Hf2Ti2C3N (R3m)

This crystal was modelled from Hf2Zr2C3N (R3m; itself made from Hf4C3N by substitution) by replacing Zr by Ti.

Method
We optimised the atoms and lattice with plane-wave LDA in VASP, keeping the symmetry. For comparison we relaxed it with the machine-learned potential PET-MAD-S 1.6.

Computing times, on virtual CPUs of a shared server
Method | k-points | One run
LDA (VASP) | 13×13×13 | 4 min on 4 CPUs
PET-MAD-S 1.6 | n/a | under 1 s on 1 CPU
One run is the wall time to compute the 8-atom cell from scratch, at fixed geometry with those k-points, plus any analysis of its bands, orbitals and charges, which differs between methods.

The density of states is a broadened average over interpolated bands, and can be 20% or more from the value at the Fermi level itself. The formation energy's elemental references include diamond-cubic C.

Structure
The crystal is trigonal, R3m (No. 160, hexagonal axes), with a = 3.124 Å, c = 30.419 Å. Its sites are C 3a (0, 0, 0.7509), 3a (0, 0, 0.4974), 3a (0, 0, 0.2535); N 3a (0, 0, 0.9987); Ti 3a (0, 0, 0.1252), 3a (0, 0, 0.6241); Hf 3a (0, 0, 0.8746), 3a (0, 0, 0.3755).

Properties
Formation energy (eV/atom): LDA gives −1.274, PET-MAD-S 1.6 gives −1.331
Volume per atom (Å³): LDA gives 10.72, PET-MAD-S 1.6 gives 11.18
Bulk modulus (GPa): PET-MAD-S 1.6 gives 229
Density of states at E_F (states/eV per atom): LDA gives 0.19

It has no band gap in LDA, and the states at the Fermi level are mainly Ti d and Hf d.

Stability
At 0 K, PET-MAD-S 1.6 finds no imaginary vibration in a supercell of 32 atoms.